Relaxed structures: AuIn2

Biaxial strain was applied to AuIn2 in the (001) plane. Positive strain is tensile. The atoms and the rest of the lattice relaxed, so that the only stress is the imposed one.

AuIn2 (Fm-3m), -1% biaxial strain in the (001) plane, relaxed in PBEsol (our DFT code):
{"group": "I4/mmm", "cell": {"a": 4.574, "c": 6.621}, "sites": [["Au", "2a", 0, 0, 0], ["In", "4d", 0, 0.5, 0.25]]}

AuIn2 (Fm-3m), -1% biaxial strain in the (001) plane, relaxed in PBEsol+D3(BJ) (GPAW):
{"group": "I4/mmm", "cell": {"a": 4.506, "c": 6.522}, "sites": [["Au", "2a", 0, 0, 0], ["In", "4d", 0, 0.5, 0.25]]}

AuIn2 (Fm-3m), -1% biaxial strain in the (001) plane, relaxed in r2SCAN (our DFT code):
{"group": "I4/mmm", "cell": {"a": 4.596, "c": 6.657}, "sites": [["Au", "2a", 0, 0, 0], ["In", "4d", 0, 0.5, 0.25]]}

AuIn2 (Fm-3m), -2% biaxial strain in the (001) plane, relaxed in PBEsol (our DFT code):
{"group": "I4/mmm", "cell": {"a": 4.528, "c": 6.704}, "sites": [["Au", "2a", 0, 0, 0], ["In", "4d", 0, 0.5, 0.25]]}

AuIn2 (Fm-3m), -2% biaxial strain in the (001) plane, relaxed in PBEsol+D3(BJ) (GPAW):
{"group": "I4/mmm", "cell": {"a": 4.46, "c": 6.614}, "sites": [["Au", "2a", 0, 0, 0], ["In", "4d", 0, 0.5, 0.25]]}

AuIn2 (Fm-3m), -2% biaxial strain in the (001) plane, relaxed in r2SCAN (our DFT code):
{"group": "I4/mmm", "cell": {"a": 4.55, "c": 6.74}, "sites": [["Au", "2a", 0, 0, 0], ["In", "4d", 0, 0.5, 0.25]]}

AuIn2 (Fm-3m), -3% biaxial strain in the (001) plane, relaxed in PBEsol (our DFT code):
{"group": "I4/mmm", "cell": {"a": 4.481, "c": 6.788}, "sites": [["Au", "2a", 0, 0, 0], ["In", "4d", 0, 0.5, 0.25]]}

AuIn2 (Fm-3m), -3% biaxial strain in the (001) plane, relaxed in PBEsol+D3(BJ) (GPAW):
{"group": "I4/mmm", "cell": {"a": 4.415, "c": 6.708}, "sites": [["Au", "2a", 0, 0, 0], ["In", "4d", 0, 0.5, 0.25]]}

AuIn2 (Fm-3m), -3% biaxial strain in the (001) plane, relaxed in r2SCAN (our DFT code):
{"group": "I4/mmm", "cell": {"a": 4.503, "c": 6.824}, "sites": [["Au", "2a", 0, 0, 0], ["In", "4d", 0, 0.5, 0.25]]}

AuIn2 (Fm-3m), -3% biaxial strain in the (001) plane, other dimensions held, relaxed in PBEsol (our DFT code):
{"group": "I4/mmm", "cell": {"a": 4.481, "c": 6.534}, "sites": [["Au", "2a", 0, 0, 0], ["In", "4d", 0, 0.5, 0.25]]}

AuIn2 (Fm-3m), -3% biaxial strain in the (001) plane, other dimensions held, relaxed in PBEsol+D3(BJ) (GPAW):
{"group": "I4/mmm", "cell": {"a": 4.415, "c": 6.437}, "sites": [["Au", "2a", 0, 0, 0], ["In", "4d", 0, 0.5, 0.25]]}

AuIn2 (Fm-3m), -3% biaxial strain in the (001) plane, other dimensions held, relaxed in r2SCAN (our DFT code):
{"group": "I4/mmm", "cell": {"a": 4.503, "c": 6.566}, "sites": [["Au", "2a", 0, 0, 0], ["In", "4d", 0, 0.5, 0.25]]}
